Cd3In2SnO8 (Cm)

The starting structure is that of InGaZnO4 (R3m), with Zn replaced by Cd and Ga replaced by equal parts of Cd and Sn in one ordered arrangement.

How was it computed?
The geometry is from PBEsol (VASP, 520 eV cutoff) under symmetry constraints. Single-point runs followed with the hybrid HSEsol (VASP) and mBJ (VASP). Values from the machine-learned potential SevenNet-l3i5+D3(BJ) follow a separate relaxation.

Computing times, on virtual CPUs of a shared server
Method | k-points | One run
PBEsol (VASP) | 7×4×3 | 5.6 min on 2 CPUs
mBJ (VASP) | 7×4×3 | 3.8 min on 6 CPUs
HSEsol (VASP) | 4×2×2 | 8 min on 12 CPUs
SevenNet-l3i5+D3(BJ) | n/a | under 1 s on 1 CPU
One run is the wall time to compute the 14-atom cell from scratch, at fixed geometry with those k-points, plus any analysis of its bands, orbitals and charges, which differs between methods.

Where are the atoms?
Monoclinic, Cm (No. 8), with a = 18.392 Å, b = 3.482 Å, c = 6.282 Å, β = 96.6°
O 2a (0.4631, 0, 0.159), 2a (0.0644, 0, 0.397), 2a (0.1498, 0, 0.078), 2a (0.2874, 0, 0.399), 2a (0.9467, 0, 0.636), 2a (0.5548, 0, 0.838), 2a (0.6864, 0, 0.549), 2a (0.7988, 0, 0.929)
Cd 2a (0.3442, 0, 0.104), 2a (0.8294, 0, 0.603), 2a (0.6787, 0, 0.897)
In 2a (0.0186, 0, 0.008), 2a (0.5028, 0, 0.512)
Sn 2a (0.1749, 0, 0.390)

Sn has 5 O at 1.96 to 2.06 Å.

What is known of its stability?
At 0 K, SevenNet-l3i5+D3(BJ) finds it unstable, with imaginary vibration in a supercell of 56 atoms (down to 26i cm⁻¹).

What does the calculation predict?
Property | Method and value
Band gap (eV) | PBEsol gives 0.03, HSEsol gives 1.38, mBJ gives 1.78
Formation energy (eV/atom) | PBEsol gives −1.360, SevenNet-l3i5+D3(BJ) gives −1.346
Volume per atom (Å³) | PBEsol gives 14.27, SevenNet-l3i5+D3(BJ) gives 14.56
Bulk modulus (GPa) | SevenNet-l3i5+D3(BJ) gives 121
Harmonic-mean electron mass (m_e) | mBJ gives 0.285
Harmonic-mean hole mass (m_e) | mBJ gives 4.93